Ba2Ni3AgO6 (Fmmm)

The starting structure is that of NaBa2Cu3O6 (Fmmm), with Cu replaced by Ni, and Na replaced by Ag.

Method
VASP relaxed the atoms and the lattice in PBE+U, with PBE PAW potentials (O, Ni_pv, Ag, Ba_sv_GW), a 520 eV cutoff, Gaussian smearing of 0.05 eV, U = 6.2 eV on Ni d and 4×4×4 k-points along the computed cell's own vectors. r2SCAN was run once at that geometry, with no U, from the same starting spins. The spins are collinear and spin–orbit coupling is left out, so no moment has an orbital part. An atom's moment is the part within a sphere round it, so the atoms' moments needn't add up to the cell's. In a test, such moments on V to Ni lay typically 0.2 to 0.4 μB from measured ordered moments. In a test, a search of spin orders like the one below ended with antiparallel spins for three in four known antiferromagnets, and with parallel ones for seven in eight ferromagnets.

Computing times, on virtual CPUs of a shared Intel Xeon server
Method | k-points | Work | Runs | Total CPU time
PBE+U (VASP) | 4×4×4 | 1 cell of 24 atoms, relaxed | 19 | 64 h
r2SCAN (VASP) | 4×4×4 | 1 cell of 24 atoms, fixed geometry | 1 | 3.7 h
A total includes any relaxation, mostly from another method's geometry, and further runs for band edges, spin states, other properties or references, whose cells and meshes can differ.

In a metal, r2SCAN tends to overstate moments. The PBE+U formation energy is against the pure elements, each relaxed by the same method but with no U on Ni. It includes the fitted corrections of Wang et al. (2021) that the Materials Project uses: −0.687 eV for each O and −2.541 eV for each Ni. In a test on known compounds, such values lay typically 0.05 eV per atom from measured enthalpies, and over 0.18 in one case of ten. It doesn't show whether the crystal is stable against other compounds.

Structure
The crystal is orthorhombic (Fmmm). Its 24-atom cell in fractional coordinates:
a, b, c = 9.106, 8.308, 7.275 Å; α, β, γ = 71.16°, 59.71°, 49.13°
O 0.6818 0.5124 0.0949
O 0.7108 0.0949 0.5124
O 0.0949 0.7108 0.6818
O 0.5124 0.6818 0.7108
O 0.3182 0.4876 0.9051
O 0.2892 0.9051 0.4876
O 0.292 0.054 0.946
O 0.4876 0.3182 0.2892
O 0.054 0.292 0.708
O 0.946 0.708 0.292
O 0.708 0.946 0.054
O 0.9051 0.2892 0.3182
Ni 0.2974 0.9935 0.7026
Ni 0.0065 0.7026 0.9935
Ni 0.9935 0.2974 0.0065
Ni 0.7026 0.0065 0.2974
Ni 0.6866 0.3134 0.3134
Ni 0.3134 0.6866 0.6866
Ag 0.3324 0.3324 0.6676
Ag 0.6676 0.6676 0.3324
Ba 0.25 0.25 0.25
Ba 0.75 0.75 0.75
Ba 0.7579 0.2421 0.7579
Ba 0.2421 0.7579 0.2421

Spin moments in μB, in the same order of atoms:
PBE+U: −0.07 −0.07 −0.07 −0.07 −0.07 −0.07 0.04 −0.07 0.04 0.04 0.04 −0.07 1.66 1.66 1.66 1.66 −0.02 −0.02 −0.14 −0.14 0.01 0.01 0.01 0.01
r2SCAN: 0.00 0.00 0.00 0.00 0.00 0.00 −0.01 0.00 −0.01 −0.01 −0.01 0.00 0.28 0.28 0.28 0.28 0.42 0.42 0.06 0.06 0.00 0.00 0.00 0.00

Results
Net spin moment of the 24-atom cell: PBE+U gives 6.00 μB, r2SCAN gives 2.00 μB
Formation energy: PBE+U gives −1.524 eV/atom
Volume: PBE+U gives 14.97 Å³ per atom

In PBE+U the state given has parallel spins, and no gap or one of under 0.1 eV. Its spins started with sizes of 3 μB on Ni. The crystal was first relaxed from a start with parallel spins, and two other patterns of signs were then tried at that geometry. The first state is the one given. The nearest other had antiparallel spins that cancel, and lay 9 meV per atom of Ni above it. So small a difference leaves the true order open. The same was done from low starting moments on Ni, which ended 10 meV per atom higher, with up to 0.6 μB on Ni. The relaxation kept the symmetry of the atoms and their starting spins. Any distortions of under 0.02 Å were then averaged out. r2SCAN reached another spin state than PBE+U did.